Computed properties of Al2Sc2InN5 (C2/m)

This crystal was derived from Y2Sc2InN5 (C2/m; itself made from ScN by substitution) by replacing Y by Al.

Structure relaxed by LDA in the program VASP. Relaxed separately: the machine-learned potential PET-OMat-S.

Computing times, on virtual CPUs of a shared server
Method | k-points | One run
LDA (VASP) | 8×8×8 | 2.2 min on 12 CPUs
PET-OMat-S | n/a | under 1 s on 1 CPU
One run is the wall time to compute the 10-atom cell from scratch, at fixed geometry with those k-points, plus any analysis of its bands, orbitals and charges, which differs between methods.

The crystal is monoclinic (C2/m). Its primitive cell in JSON:
{"lattice_angstrom": [[0.0, -3.0507, 0.0], [-5.1124, 1.5254, -0.0303], [-1.4344, 1.5254, -6.4998]], "species": ["N", "N", "N", "N", "N", "Sc", "Sc", "Al", "Al", "In"], "fractional": [[0.0, 0.0, 0.0], [0.2094, 0.6205, 0.7983], [0.3823, 0.1651, 0.5995], [0.6177, 0.8349, 0.4005], [0.7906, 0.3795, 0.2017], [0.4019, 0.7014, 0.1024], [0.5981, 0.2986, 0.8976], [0.201, 0.0981, 0.304], [0.799, 0.9019, 0.696], [0.0, 0.5, 0.5]]}

Sc has 6 N at 2.15 to 2.24 Å; Al has 6 N at 2.04 to 2.19 Å; In has 6 N at 2.20 to 2.28 Å.

Property | Method and value
Band gap (eV) | LDA gives 1.07
Formation energy (eV/atom) | LDA gives −1.473, PET-OMat-S gives −1.132
Volume per atom (Å³) | LDA gives 10.12, PET-OMat-S gives 10.62
Bulk modulus (GPa) | PET-OMat-S gives 195

In LDA the gap is indirect; the valence edge is mainly N p; the conduction edge is mainly Sc d.

At 0 K, PET-OMat-S finds no imaginary vibration in a supercell of 40 atoms.